Relaxed structures: Mg2CdZnO4

Films of Mg2CdZnO4 with (11-20) faces were cut to different thicknesses. Each has the bulk's composition, and bare surfaces. Indices refer to the conventional cell of the ordered crystal (P3m1). The in-plane lattice was held at the bulk's, and all atoms relaxed.

Mg2CdZnO4 (P3m1), relaxed in PBE (VASP):
{"group": "P3m1", "cell": {"a": 3.362, "c": 10.922}, "sites": [["Cd", "1b", "1/3", "2/3", 0.0055], ["Mg", "1c", "2/3", "1/3", 0.2628], ["Mg", "1c", "2/3", "1/3", 0.7346], ["O", "1b", "1/3", "2/3", 0.2112], ["O", "1b", "1/3", "2/3", 0.684], ["O", "1c", "2/3", "1/3", 0.4448], ["O", "1c", "2/3", "1/3", 0.9157], ["Zn", "1b", "1/3", "2/3", 0.5019]]}

The (11-20) surface of Mg2CdZnO4 (P3m1), 5.0 Å film, relaxed in PBE (VASP):
24
Lattice="10.9217 0 0 0 5.8238 0 0 0 16.3624" pbc="T T F"
O 0.917 4.75 6.297
Cd 10.833 0.792 6.478
O 3.47 0.982 6.598
O 8.722 0.987 6.58
O 6.105 4.87 6.564
Mg 2.781 5.014 6.647
Mg 8 5.042 6.698
Zn 5.33 0.774 6.785
O 0.866 1.854 8.181
Mg 2.841 1.999 8.181
O 6.141 1.977 8.181
Mg 8.159 2.015 8.181
Cd 0.076 3.895 8.181
O 3.415 3.92 8.181
Zn 5.451 3.866 8.181
O 8.713 3.938 8.181
Zn 5.33 0.774 9.578
Mg 2.781 5.014 9.716
Mg 8 5.042 9.664
O 3.47 0.982 9.765
O 8.722 0.987 9.783
O 6.105 4.87 9.799
Cd 10.833 0.792 9.884
O 0.917 4.75 10.065

The (11-20) surface of Mg2CdZnO4 (P3m1), 6.7 Å film, relaxed in PBE (VASP):
32
Lattice="10.9217 0 0 0 5.8238 0 0 0 18.0436" pbc="T T F"
O 0.936 4.757 6.192
Cd 10.852 0.789 6.468
O 3.473 0.958 6.65
O 8.74 0.966 6.614
O 6.087 4.879 6.566
Mg 2.779 5.001 6.659
Mg 7.972 5.048 6.75
Zn 5.327 0.774 6.905
Cd 0.02 3.891 8
Zn 5.429 3.856 8.112
O 0.853 1.868 8.157
Mg 2.83 1.99 8.172
O 6.132 1.976 8.239
Mg 8.148 2.004 8.16
O 3.411 3.91 8.174
O 8.693 3.925 8.177
O 6.132 4.888 9.805
Zn 5.429 0.944 9.932
O 3.411 0.998 9.87
O 8.693 1.013 9.867
O 0.853 4.78 9.887
Mg 2.83 4.902 9.872
Mg 8.148 4.916 9.883
Cd 0.02 0.979 10.044
Zn 5.327 3.686 11.139
Mg 7.972 2.136 11.294
Mg 2.779 2.089 11.385
O 3.473 3.87 11.394
O 8.74 3.877 11.429
O 6.087 1.967 11.477
Cd 10.852 3.701 11.576
O 0.936 1.845 11.852

The (11-20) surface of Mg2CdZnO4 (P3m1), 8.4 Å film, relaxed in PBE (VASP):
40
Lattice="10.9217 0 0 0 5.8238 0 0 0 19.7248" pbc="T T F"
O 0.94 4.753 6.167
Cd 10.843 0.784 6.386
O 3.474 0.95 6.643
O 8.737 0.958 6.622
O 6.092 4.867 6.606
Mg 2.777 4.993 6.667
Mg 7.976 5.037 6.765
Zn 5.324 0.764 6.889
Cd 0.03 3.907 7.993
O 0.86 1.88 8.053
Mg 2.833 1.982 8.172
O 6.124 1.98 8.227
Mg 8.132 1.991 8.179
O 3.409 3.903 8.191
Zn 5.429 3.871 8.183
O 8.695 3.91 8.196
O 3.42 1.014 9.862
Zn 5.438 0.979 9.862
O 8.646 0.998 9.862
Cd 10.887 0.987 9.862
O 0.87 4.794 9.862
Mg 2.861 4.892 9.862
O 6.081 4.872 9.862
Mg 8.106 4.882 9.862
O 6.124 1.98 11.498
Mg 8.132 1.991 11.545
O 3.409 3.903 11.534
Zn 5.429 3.871 11.541
O 8.695 3.91 11.528
Mg 2.833 1.982 11.552
O 0.86 1.88 11.672
Cd 0.03 3.907 11.732
Zn 5.324 0.764 12.836
Mg 7.976 5.037 12.96
O 3.474 0.95 13.082
O 8.737 0.958 13.103
O 6.092 4.867 13.119
Mg 2.777 4.993 13.058
Cd 10.843 0.784 13.339
O 0.94 4.753 13.558
